Relaxed structures: InGaPAs

One point defect at a time was put into InGaPAs: In-on-Ga antisite (next to 1 As and 3 P); In vacancy (next to 4 As). The perfect cell has 32 atoms. Its lattice was held, and the atoms relaxed.

InGaPAs (P3m1), relaxed in PBEsol (VASP):
{"group": "P3m1", "cell": {"a": 4.057, "c": 13.483}, "sites": [["As", "1b", "1/3", "2/3", 0.0618], ["As", "1c", "2/3", "1/3", 0.3324], ["Ga", "1b", "1/3", "2/3", 0.7424], ["Ga", "1c", "2/3", "1/3", 0.5144], ["In", "1b", "1/3", "2/3", 0.2554], ["In", "1c", "2/3", "1/3", 0.9841], ["P", "1b", "1/3", "2/3", 0.5661], ["P", "1c", "2/3", "1/3", 0.7954]]}

A neutral In-on-Ga antisite (next to 1 As and 3 P) in InGaPAs (P3m1), 32-atom cell, relaxed in PBEsol (VASP):
{"group": "P3m1", "cell": {"a": 8.115, "c": 13.483}, "sites": [["As", "1a", 0, 0, 0.6796], ["As", "1c", "2/3", "1/3", 0.9363], ["As", "3d", 0.0006, 0.5003, 0.6672], ["As", "3d", 0.1674, 0.3349, 0.94], ["Ga", "1c", "2/3", "1/3", 0.2578], ["Ga", "3d", 0.0017, 0.5009, 0.4855], ["Ga", "3d", 0.1676, 0.3353, 0.255], ["In", "1a", 0, 0, 0.0152], ["In", "1a", 0, 0, 0.4876], ["In", "1c", "2/3", "1/3", 0.743], ["In", "3d", 0.169, 0.338, 0.7473], ["In", "3d", 0.5011, 0.0021, 0.0158], ["P", "1a", 0, 0, 0.2044], ["P", "1c", "2/3", "1/3", 0.4341], ["P", "3d", 0.1735, 0.347, 0.4304], ["P", "3d", 0.5008, 0.0016, 0.2035]]}

A neutral In vacancy (next to 4 As) in InGaPAs (P3m1), 32-atom cell, spin-polarized, relaxed in PBEsol (VASP):
{"group": "P3m1", "cell": {"a": 8.115, "c": 13.483}, "sites": [["As", "1a", 0, 0, 0.9102], ["As", "1b", "1/3", "2/3", 0.6699], ["As", "3d", 0.2708, 0.1354, 0.676], ["As", "3d", 0.5037, 0.0075, 0.9346], ["Ga", "1a", 0, 0, 0.259], ["Ga", "1b", "1/3", "2/3", 0.4875], ["Ga", "3d", 0, 0.5, 0.2596], ["Ga", "3d", 0.3292, 0.1646, 0.4941], ["In", "1b", "1/3", "2/3", 0.0123], ["In", "3d", 0.3134, 0.1567, 0.0158], ["In", "3d", 0.5082, 0.0164, 0.7359], ["P", "1a", 0, 0, 0.4333], ["P", "1b", "1/3", "2/3", 0.2031], ["P", "3d", 0.3327, 0.1663, 0.2045], ["P", "3d", 0.5009, 0.0018, 0.437]]}
